Relaxed structures: Co4Pt5Ni

Films of Co4Pt5Ni with (110) faces were cut to different thicknesses. Each has the bulk's composition, and bare surfaces. The in-plane lattice was held at the bulk's, and all atoms relaxed.

Co4Pt5Ni (P4/mmm), spin-polarized, relaxed in PBEsol:
{"group": "P4/mmm", "cell": {"a": 2.664, "c": 18.223}, "sites": [["Co", "2g", 0, 0, 0.1986], ["Co", "2g", 0, 0, 0.3997], ["Ni", "1a", 0, 0, 0], ["Pt", "1d", 0.5, 0.5, 0.5], ["Pt", "2h", 0.5, 0.5, 0.1003], ["Pt", "2h", 0.5, 0.5, 0.2996]]}

The (110) surface of Co4Pt5Ni (P4/mmm), 3.8 Å film, spin-polarized, relaxed in r2SCAN:
20
Lattice="18.4562 0 0 0 3.7949 0 0 0 14.8839" pbc="T T F"
Pt 1.839 0 6.512
Pt 5.528 0 6.52
Pt 9.228 0 6.499
Pt 12.928 0 6.52
Pt 16.617 0 6.512
Ni 0 1.897 6.62
Co 3.667 1.897 6.569
Co 7.392 1.897 6.584
Co 11.064 1.897 6.584
Co 14.789 1.897 6.569
Ni 0 0 8.264
Co 3.667 0 8.315
Co 7.392 0 8.3
Co 11.064 0 8.3
Co 14.789 0 8.315
Pt 1.839 1.897 8.371
Pt 5.528 1.897 8.364
Pt 9.228 1.897 8.385
Pt 12.928 1.897 8.364
Pt 16.617 1.897 8.371

The (110) surface of Co4Pt5Ni (P4/mmm), 3.8 Å film, spin-polarized, relaxed in PBEsol:
20
Lattice="18.2229 0 0 0 3.7677 0 0 0 14.8839" pbc="T T F"
Pt 1.751 0 6.501
Pt 5.398 0 6.517
Pt 9.111 0 6.519
Pt 12.825 0 6.517
Pt 16.472 0 6.501
Ni 0 1.884 6.565
Co 3.563 1.884 6.665
Co 7.255 1.884 6.691
Co 10.968 1.884 6.691
Co 14.66 1.884 6.665
Co 3.563 0 8.219
Co 7.255 0 8.193
Co 10.968 0 8.193
Co 14.66 0 8.219
Ni 0 0 8.319
Pt 1.751 1.884 8.383
Pt 5.398 1.884 8.367
Pt 9.111 1.884 8.365
Pt 12.825 1.884 8.367
Pt 16.472 1.884 8.383

The (110) surface of Co4Pt5Ni (P4/mmm), 5.7 Å film, spin-polarized, relaxed in r2SCAN:
30
Lattice="18.4562 0 0 0 3.7949 0 0 0 16.7679" pbc="T T F"
Pt 1.821 0 6.492
Pt 5.518 0 6.48
Pt 9.228 0 6.484
Pt 12.938 0 6.48
Pt 16.636 0 6.492
Co 3.663 1.897 6.544
Co 14.794 1.897 6.544
Ni 0 1.897 6.586
Co 7.37 1.897 6.569
Co 11.086 1.897 6.569
Ni 0 0 8.384
Co 3.66 0 8.384
Co 7.367 0 8.384
Co 11.089 0 8.384
Co 14.796 0 8.384
Pt 1.829 1.897 8.384
Pt 5.514 1.897 8.384
Pt 9.228 1.897 8.384
Pt 12.943 1.897 8.384
Pt 16.627 1.897 8.384
Ni 0 1.897 10.182
Co 3.663 1.897 10.224
Co 7.37 1.897 10.199
Co 11.086 1.897 10.199
Co 14.794 1.897 10.224
Pt 1.821 0 10.276
Pt 5.518 0 10.288
Pt 9.228 0 10.283
Pt 12.938 0 10.288
Pt 16.636 0 10.276

The (110) surface of Co4Pt5Ni (P4/mmm), 5.7 Å film, spin-polarized, relaxed in PBEsol:
30
Lattice="18.2229 0 0 0 3.7677 0 0 0 16.7679" pbc="T T F"
Pt 1.812 0 6.521
Pt 5.449 0 6.524
Pt 9.111 0 6.525
Pt 12.774 0 6.524
Pt 16.411 0 6.521
Ni 0 1.884 6.594
Co 3.623 1.884 6.588
Co 7.281 1.884 6.59
Co 10.942 1.884 6.59
Co 14.6 1.884 6.588
Ni 0 0 8.384
Co 3.617 0 8.384
Co 7.281 0 8.384
Co 10.942 0 8.384
Co 14.605 0 8.384
Pt 1.832 1.884 8.384
Pt 5.458 1.884 8.384
Pt 9.111 1.884 8.384
Pt 12.765 1.884 8.384
Pt 16.391 1.884 8.384
Pt 1.812 0 10.247
Pt 5.449 0 10.244
Pt 9.111 0 10.243
Pt 12.774 0 10.244
Pt 16.411 0 10.247
Ni 0 1.884 10.174
Co 3.623 1.884 10.179
Co 7.281 1.884 10.178
Co 10.942 1.884 10.178
Co 14.6 1.884 10.179

The (110) surface of Co4Pt5Ni (P4/mmm), 7.5 Å film, spin-polarized, relaxed in r2SCAN:
40
Lattice="18.4562 0 0 0 3.7949 0 0 0 18.6518" pbc="T T F"
Pt 1.826 0 6.478
Pt 5.515 0 6.474
Pt 9.228 0 6.472
Pt 12.941 0 6.474
Pt 16.63 0 6.478
Ni 0 1.897 6.558
Co 3.652 1.897 6.552
Co 7.376 1.897 6.561
Co 11.08 1.897 6.561
Co 14.804 1.897 6.552
Ni 0 0 8.33
Co 3.665 0 8.327
Co 7.372 0 8.326
Co 11.084 0 8.326
Co 14.791 0 8.327
Pt 1.811 1.897 8.375
Pt 5.517 1.897 8.371
Pt 9.228 1.897 8.37
Pt 12.94 1.897 8.371
Pt 16.646 1.897 8.375
Pt 1.811 0 10.277
Pt 5.517 0 10.281
Pt 9.228 0 10.282
Pt 12.94 0 10.281
Pt 16.646 0 10.277
Ni 0 1.897 10.321
Co 3.665 1.897 10.325
Co 7.372 1.897 10.326
Co 11.084 1.897 10.326
Co 14.791 1.897 10.325
Ni 0 0 12.094
Co 3.652 0 12.1
Co 7.376 0 12.091
Co 11.08 0 12.091
Co 14.804 0 12.1
Pt 1.826 1.897 12.174
Pt 5.515 1.897 12.178
Pt 9.228 1.897 12.18
Pt 12.941 1.897 12.178
Pt 16.63 1.897 12.174

The (110) surface of Co4Pt5Ni (P4/mmm), 7.5 Å film, spin-polarized, relaxed in PBEsol:
40
Lattice="18.2229 0 0 0 3.7677 0 0 0 18.6518" pbc="T T F"
Pt 1.782 0 6.512
Pt 5.459 0 6.522
Pt 9.111 0 6.526
Pt 12.764 0 6.522
Pt 16.441 0 6.512
Ni 0 1.884 6.606
Co 3.612 1.884 6.611
Co 7.281 1.884 6.619
Co 10.942 1.884 6.619
Co 14.611 1.884 6.611
Co 3.615 0 8.278
Co 7.277 0 8.299
Co 10.946 0 8.299
Co 14.608 0 8.278
Ni 0 0 8.379
Pt 1.829 1.884 8.394
Pt 5.446 1.884 8.392
Pt 9.111 1.884 8.393
Pt 12.777 1.884 8.392
Pt 16.393 1.884 8.394
Pt 1.829 0 10.258
Pt 5.446 0 10.26
Pt 9.111 0 10.259
Pt 12.777 0 10.26
Pt 16.393 0 10.258
Ni 0 1.884 10.273
Co 3.615 1.884 10.374
Co 7.277 1.884 10.353
Co 10.946 1.884 10.353
Co 14.608 1.884 10.374
Ni 0 0 12.046
Co 3.612 0 12.041
Co 7.281 0 12.033
Co 10.942 0 12.033
Co 14.611 0 12.041
Pt 1.782 1.884 12.14
Pt 5.459 1.884 12.13
Pt 9.111 1.884 12.126
Pt 12.764 1.884 12.13
Pt 16.441 1.884 12.14
